Li2Zn2GaSb (Pm)

The starting structure is that of LiZnGe (P-6m2), with Ge replaced by equal parts of Ga and Sb in one ordered arrangement.

PBE: plane-wave DFT, gave the structure
SevenNet-l3i5: machine-learned potential, relaxed for itself

Computing times, on virtual CPUs of a shared Intel Xeon (Granite Rapids) server
Method | k-points | One run
PBE | 4×7×3 | 4.7 min on 1 CPU
r2SCAN+rVV10 | 4×7×3 | 2.9 min on 2 CPUs
SevenNet-l3i5 | n/a | under 1 s on 1 CPU
One run is the wall time to compute the 18-atom cell from scratch, at fixed geometry with those k-points, plus any analysis of its bands, orbitals and charges, which differs between methods.

The density of states is a broadened average over interpolated bands, and can be 20% or more from the value at the Fermi level itself.

Monoclinic, Pm (No. 6), with a = 7.720 Å, b = 4.413 Å, c = 9.837 Å, β = 90.8°
Li 1a (0.005, 0, 0.841), 1a (0.991, 0, 0.520), 1a (0.003, 0, 0.174), 1b (0.492, 1/2, 0.818), 1b (0.500, 1/2, 0.484), 1b (0.506, 1/2, 0.160)
Zn 1a (0.646, 0, 0.305), 1a (0.679, 0, 0.694), 1b (0.860, 1/2, 0.034), 1b (0.187, 1/2, 0.266), 1b (0.150, 1/2, 0.718), 1a (0.314, 0, 0.033)
Ga 1b (0.830, 1/2, 0.652), 1a (0.324, 0, 0.341), 1b (0.175, 1/2, 0.984)
Sb 1b (0.846, 1/2, 0.358), 1a (0.663, 0, 0.989), 1a (0.331, 0, 0.629)

At 0 K, SevenNet-l3i5 finds no imaginary vibration in a supercell of 36 atoms.

Property | PBE | SevenNet-l3i5
Formation energy (eV/atom) | −0.265 | −0.276
Volume per atom (Å³) | 18.62 | 18.62
Bulk modulus (GPa) | n/a | 38
Density of states within 0.4 eV of E_F (states/eV per atom) | 0.18 | n/a

It has no band gap in PBE.